Relaxed structures: Nb5In3

In Nb5In3, every In atom was replaced by Al or Pb. Each began in the structure of Nb5In3, and the atoms and the lattice relaxed within its symmetry.

Nb5In3 (Cmmm), relaxed in vdW-DF3-opt1 (Quantum ESPRESSO):
{"group": "Cmmm", "cell": {"a": 8.934, "b": 8.959, "c": 3.752}, "sites": [["In", "2b", 0, 0.5, 0], ["In", "4j", 0, 0.2459, 0.5], ["Nb", "2a", 0, 0, 0], ["Nb", "4e", 0.25, 0.25, 0], ["Nb", "4h", 0.242, 0, 0.5]]}

Nb5Al3 (Cmmm), relaxed in PBEsol (our DFT code):
{"group": "Cmmm", "cell": {"a": 8.582, "b": 8.722, "c": 3.58}, "sites": [["Al", "2b", 0, 0.5, 0], ["Al", "4j", 0, 0.2512, 0.5], ["Nb", "2a", 0, 0, 0], ["Nb", "4e", 0.25, 0.25, 0], ["Nb", "4h", 0.2491, 0.5, 0.5]]}

Nb5Al3 (Cmmm), relaxed in HISS (our DFT code):
{"group": "Cmmm", "cell": {"a": 8.565, "b": 8.749, "c": 3.621}, "sites": [["Al", "2b", 0, 0.5, 0], ["Al", "4j", 0, 0.2482, 0.5], ["Nb", "2a", 0, 0, 0], ["Nb", "4e", 0.25, 0.25, 0], ["Nb", "4h", 0.2461, 0.5, 0.5]]}

Nb5Al3 (Cmmm), relaxed in HSE06 (our DFT code):
{"group": "Cmmm", "cell": {"a": 8.637, "b": 8.767, "c": 3.587}, "sites": [["Al", "2b", 0, 0.5, 0], ["Al", "4j", 0, 0.25, 0.5], ["Nb", "2a", 0, 0, 0], ["Nb", "4e", 0.25, 0.25, 0], ["Nb", "4h", 0.2478, 0.5, 0.5]]}

Nb5Pb3 (Cmmm), relaxed in PBEsol (our DFT code):
{"group": "Cmmm", "cell": {"a": 8.987, "b": 9.532, "c": 3.702}, "sites": [["Nb", "2a", 0, 0, 0], ["Nb", "4e", 0.25, 0.25, 0], ["Nb", "4h", 0.2478, 0, 0.5], ["Pb", "2b", 0, 0.5, 0], ["Pb", "4j", 0, 0.2308, 0.5]]}

Nb5Pb3 (Cmmm), relaxed in vdW-DF3-opt1 (Quantum ESPRESSO):
{"group": "Cmmm", "cell": {"a": 9.033, "b": 9.592, "c": 3.706}, "sites": [["Nb", "2a", 0, 0, 0], ["Nb", "4e", 0.25, 0.25, 0], ["Nb", "4h", 0.2467, 0, 0.5], ["Pb", "2b", 0, 0.5, 0], ["Pb", "4j", 0, 0.2308, 0.5]]}

Nb5Pb3 (Cmmm), relaxed in HISS (our DFT code):
{"group": "Cmmm", "cell": {"a": 8.804, "b": 9.378, "c": 3.844}, "sites": [["Nb", "2a", 0, 0, 0], ["Nb", "4e", 0.25, 0.25, 0], ["Nb", "4h", 0.2479, 0.5, 0.5], ["Pb", "2b", 0, 0.5, 0], ["Pb", "4j", 0, 0.2286, 0.5]]}

Nb5Pb3 (Cmmm), relaxed in HSE06 (our DFT code):
{"group": "Cmmm", "cell": {"a": 8.906, "b": 9.458, "c": 3.798}, "sites": [["Nb", "2a", 0, 0, 0], ["Nb", "4e", 0.25, 0.25, 0], ["Nb", "4h", 0.2493, 0.5, 0.5], ["Pb", "2b", 0, 0.5, 0], ["Pb", "4j", 0, 0.2295, 0.5]]}

Nb5Al3 (Cmmm), held on the lattice of Nb5In3, relaxed in r2SCAN (our DFT code):
{"group": "Cmmm", "cell": {"a": 8.991, "b": 9.0, "c": 3.778}, "sites": [["Al", "2b", 0, 0.5, 0], ["Al", "4j", 0, 0.2476, 0.5], ["Nb", "2a", 0, 0, 0], ["Nb", "4e", 0.25, 0.25, 0], ["Nb", "4h", 0.2492, 0.5, 0.5]]}

Nb5Al3 (Cmmm), held on the lattice of Nb5In3, relaxed in PBEsol (our DFT code):
{"group": "Cmmm", "cell": {"a": 8.91, "b": 8.93, "c": 3.74}, "sites": [["Al", "2b", 0, 0.5, 0], ["Al", "4j", 0, 0.2475, 0.5], ["Nb", "2a", 0, 0, 0], ["Nb", "4e", 0.25, 0.25, 0], ["Nb", "4h", 0.2496, 0, 0.5]]}

Nb5Al3 (Cmmm), held on the lattice of Nb5In3, relaxed in HISS (our DFT code):
{"group": "Cmmm", "cell": {"a": 8.943, "b": 8.947, "c": 3.77}, "sites": [["Al", "2b", 0, 0.5, 0], ["Al", "4h", 0.2438, 0, 0.5], ["Nb", "2a", 0, 0, 0], ["Nb", "4e", 0.25, 0.25, 0], ["Nb", "4j", 0, 0.2527, 0.5]]}

Nb5Al3 (Cmmm), held on the lattice of Nb5In3, relaxed in HSE06 (our DFT code):
{"group": "Cmmm", "cell": {"a": 8.957, "b": 8.966, "c": 3.773}, "sites": [["Al", "2b", 0, 0.5, 0], ["Al", "4j", 0, 0.2452, 0.5], ["Nb", "2a", 0, 0, 0], ["Nb", "4e", 0.25, 0.25, 0], ["Nb", "4h", 0.2494, 0.5, 0.5]]}
